Hexagonal Ti3FeCo8 from first principles

The starting structure is that of NbCo3 (P63mc), with the Co on one of its sites replaced by Fe, and Nb replaced by Ti.

VASP relaxed the atoms and the lattice in PBE, with PBE PAW potentials (Ti_pv, Fe_pv, Co), a 520 eV cutoff, Gaussian smearing of 0.1 eV and 7×7×2 k-points along the computed cell's own vectors. The spins are collinear and spin–orbit coupling is left out, so no moment has an orbital part. An atom's moment is the part within a sphere round it, so the atoms' moments needn't add up to the cell's. In a test, such moments on V to Ni lay typically 0.2 to 0.4 μB from measured ordered moments.

Computing times, on virtual CPUs of a shared server
Method | k-points | Work | Runs | Total CPU time
PBE (VASP) | 7×7×2 | 1 cell of 24 atoms, relaxed | 2 | 2.9 h
A total includes any relaxation, mostly from another method's geometry, and further runs for band edges, spin states, other properties or references, whose cells and meshes can differ.

The PBE formation energy is against the pure elements, each relaxed by the same method, and has no fitted corrections. In a test on known compounds, such values lay typically 0.05 eV per atom from measured enthalpies, and over 0.18 in one case of ten. It doesn't show whether the crystal is stable against other compounds.

Property | Method and value
Net spin moment of the 24-atom cell | PBE gives 18.62 μB
Formation energy | PBE gives −0.212 eV/atom
Volume | PBE gives 12.13 Å³ per atom

In PBE the state given has antiparallel spins that don't cancel, and no gap or one of under 0.1 eV. Its spins started with sizes of 3 μB on Fe and 2.5 μB on Co. The crystal was relaxed from a start with parallel spins. No other order was tried, so the true one is left open. The relaxation kept the symmetry of the atoms and their starting spins. Any distortions of under 0.02 Å were then averaged out.

The crystal is hexagonal (P63mc). Its 24-atom cell in fractional coordinates:
a, b, c = 4.698, 4.698, 15.224 Å; α, β, γ = 90°, 90°, 120°
Ti 0.6667 0.3333 0.1677
Ti 0 0 0.9008
Ti 0 0 0.0903
Ti 0 0 0.4008
Ti 0.3333 0.6667 0.6677
Ti 0 0 0.5903
Fe 0.3333 0.6667 0.3725
Fe 0.6667 0.3333 0.8725
Co 0.9998 0.4999 0.4988
Co 0.1624 0.3249 0.2496
Co 0.3333 0.6667 0.8486
Co 0.1624 0.8376 0.2496
Co 0.8376 0.6752 0.7496
Co 0.8376 0.1624 0.7496
Co 0.5001 0.4999 0.4988
Co 0.6752 0.8376 0.2496
Co 0.0002 0.5001 0.9988
Co 0.6667 0.3333 0.3486
Co 0.6667 0.3333 0.625
Co 0.3249 0.1624 0.7496
Co 0.5001 0.0002 0.4988
Co 0.3333 0.6667 0.125
Co 0.4999 0.5001 0.9988
Co 0.4999 0.9998 0.9988

Spin moments in μB, in the same order of atoms:
PBE: −0.54 −0.44 −0.55 −0.44 −0.54 −0.55 2.17 2.17 1.06 1.06 1.62 1.06 1.06 1.06 1.06 1.06 1.06 1.62 1.18 1.06 1.06 1.18 1.06 1.06